Si3GeTe4I4 (P1)

Si3GeTe4I4 was derived from SiTeI (C2/m) by replacing 25% of the Si by Ge in an ordered pattern.

We optimised the atoms and lattice with plane-wave r2SCAN+D3(BJ) in our DFT code. We then ran G0W0@r2SCAN (VASP) on the result. For comparison we relaxed it with rVV10 (our DFT code).

Computing times, on virtual CPUs of a shared AMD EPYC server
Method | k-points | One run
r2SCAN+D3(BJ) (our DFT code) | 4×4×4 | 2.2 min on 2 CPUs
rVV10 (our DFT code) | 4×4×4 | 2.8 min on 1 CPU
HSE06+D3(BJ) (VASP) | 2×2×2 | not given
HSE12s (VASP) | 2×2×2 | not given
G0W0@r2SCAN (VASP) | 2×2×2 | not given
evGW0@r2SCAN (VASP) | 2×2×2 | not given
One run is the wall time to compute the 12-atom cell from scratch, at fixed geometry with those k-points, plus any analysis of its bands, orbitals and charges, which differs between methods.

The G0W0@r2SCAN gap is rough, as its basis and k-mesh aren't fully converged. Spin-orbit coupling is left out of the properties listed below, though the crystal holds I and Te. The formation energy's elemental references include the I2 molecule.

Band gap (eV): r2SCAN+D3(BJ) gives 1.07, G0W0@r2SCAN gives 1.89, rVV10 gives 0.34
Formation energy (eV/atom): r2SCAN+D3(BJ) gives −0.313, rVV10 gives −0.290
Volume per atom (Å³): r2SCAN+D3(BJ) gives 35.88, rVV10 gives 35.94
Bulk modulus (GPa): rVV10 gives 20

In r2SCAN+D3(BJ) the gap is direct in this ordered cell; the valence edge is mainly Te p. The self-consistent evGW0@r2SCAN in the program VASP gives a band gap of 2.00 eV. BEEF-vdW in the program VASP disagrees on the volume per atom, giving 41.22 Å³.

At 0 K, r2SCAN+D3(BJ) finds no imaginary vibration at the zone centre.

The crystal is triclinic (P1). Its primitive cell in POSCAR format:
Si3GeTe4I4
1.0
-7.4848 -1.9666 -0.9608
0.0002 -7.8671 0.0003
-4.3623 -0.0001 6.7529
Ge Si Te I
1 3 4 4
Direct
0.9529 0.0119 0.1566
0.9469 0.5132 0.1621
0.0464 0.4884 0.8431
0.0535 0.9867 0.831
0.2776 0.1827 0.6936
0.2776 0.6786 0.694
0.7177 0.325 0.3095
0.7185 0.816 0.3108
0.7548 0.0612 0.7855
0.7539 0.5614 0.7869
0.2444 0.4389 0.211
0.2558 0.936 0.2159